Sr2YNi3O7 (Pmm2)

The starting structure is that of YBa2Cu3O7 (Pmmm), with Cu replaced by Ni, and Ba replaced by Sr.

Method
VASP relaxed the atoms and the lattice in PBE+U, with PBE PAW potentials (O, Ni_pv, Sr_sv, Y_sv), a 520 eV cutoff, Gaussian smearing of 0.05 eV, U = 6.2 eV on Ni d and 6×6×1 k-points along the computed cell's own vectors. r2SCAN was run once at that geometry, with no U, from the same starting spins. The spins are collinear and spin–orbit coupling is left out, so no moment has an orbital part. An atom's moment is the part within a sphere round it, so the atoms' moments needn't add up to the cell's. In a test, such moments on V to Ni lay typically 0.2 to 0.4 μB from measured ordered moments. In a test, a search of spin orders like the one below ended with antiparallel spins for three in four known antiferromagnets, and with parallel ones for seven in eight ferromagnets.

Computing times, on virtual CPUs of a shared server
Method | k-points | Work | Runs | Total CPU time
PBE+U (VASP) | 6×6×1 | 1 cell of 26 atoms, relaxed | 23 | 40 h
r2SCAN (VASP) | 6×6×1 | 1 cell of 26 atoms, fixed geometry | 1 | 14 h
A total includes any relaxation, mostly from another method's geometry, and further runs for band edges, spin states, other properties or references, whose cells and meshes can differ.

The relaxed crystal lies within 0.1 Å of the higher symmetry Pmmm. In a test of crystals so near a higher symmetry, about one in twenty had stopped over 1 meV per atom short of its minimum. In a metal, r2SCAN tends to overstate moments. The PBE+U formation energy is against the pure elements, each relaxed by the same method but with no U on Ni. It includes the fitted corrections of Wang et al. (2021) that the Materials Project uses: −0.687 eV for each O and −2.541 eV for each Ni. In a test on known compounds, such values lay typically 0.05 eV per atom from measured enthalpies, and over 0.18 in one case of ten. It doesn't show whether the crystal is stable against other compounds.

Structure
The crystal is orthorhombic (Pmm2). Its 26-atom cell in JSON:
{"lattice_angstrom": [[3.7637, 0.0, 0.0], [0.0, 3.9465, 0.0], [0.0, 0.0, 22.6383]], "species": ["O", "O", "O", "O", "O", "O", "O", "O", "O", "O", "O", "O", "O", "O", "Ni", "Ni", "Ni", "Ni", "Ni", "Ni", "Sr", "Sr", "Sr", "Sr", "Y", "Y"], "fractional": [[0.0, 0.5, 0.0006], [0.5, 0.0, 0.3121], [0.5, 0.0, 0.1878], [0.0, 0.5, 0.3143], [0.0, 0.5, 0.1852], [0.0, 0.0, 0.4184], [0.0, 0.0, 0.0819], [0.0, 0.5, 0.5006], [0.5, 0.0, 0.8121], [0.5, 0.0, 0.6878], [0.0, 0.5, 0.8143], [0.0, 0.5, 0.6852], [0.0, 0.0, 0.9184], [0.0, 0.0, 0.5819], [0.0, 0.0, 0.3297], [0.0, 0.0, 0.1701], [0.0, 0.0, 0.0], [0.0, 0.0, 0.8297], [0.0, 0.0, 0.6701], [0.0, 0.0, 0.5], [0.5, 0.5, 0.4084], [0.5, 0.5, 0.0915], [0.5, 0.5, 0.9084], [0.5, 0.5, 0.5915], [0.5, 0.5, 0.25], [0.5, 0.5, 0.75]]}

Spin moments in μB, in the same order of atoms:
PBE+U: −0.06 −0.01 −0.01 −0.01 −0.01 −0.01 0.03 0.06 0.01 0.01 0.01 0.01 0.01 −0.03 1.66 1.66 1.54 −1.66 −1.66 −1.54 0.00 0.00 0.00 0.00 0.01 −0.01
r2SCAN: −0.02 0.05 0.06 0.05 0.05 −0.06 0.15 0.02 −0.05 −0.06 −0.05 −0.05 0.06 −0.15 1.38 1.46 1.23 −1.38 −1.46 −1.23 0.00 0.00 0.00 0.00 0.00 0.00

Results
Net spin moment of the 26-atom cell: PBE+U gives 0.00 μB, r2SCAN gives 0.00 μB
Formation energy: PBE+U gives −2.242 eV/atom
Volume: PBE+U gives 12.93 Å³ per atom

In PBE+U the state given has antiparallel spins that cancel, and no gap or one of under 0.1 eV. Its spins started with sizes of 1 μB on Ni. The cell was doubled to hold this order. The crystal was first relaxed from a start with parallel spins, and two other patterns of signs were then tried at that geometry. The lower lay 152 meV per atom of Ni below the first state, so it was relaxed in its turn and is the one given. The first had parallel spins, with a net moment of 8.40 μB for this cell. An order that wasn't tried may lie lower. The relaxation kept the symmetry of the atoms and their starting spins. Any distortions of under 0.02 Å were then averaged out. The crystal started in the space group Pmmm and ended in Pmm2. That change may belong to this one state at 0 K, and need not be seen in a sample.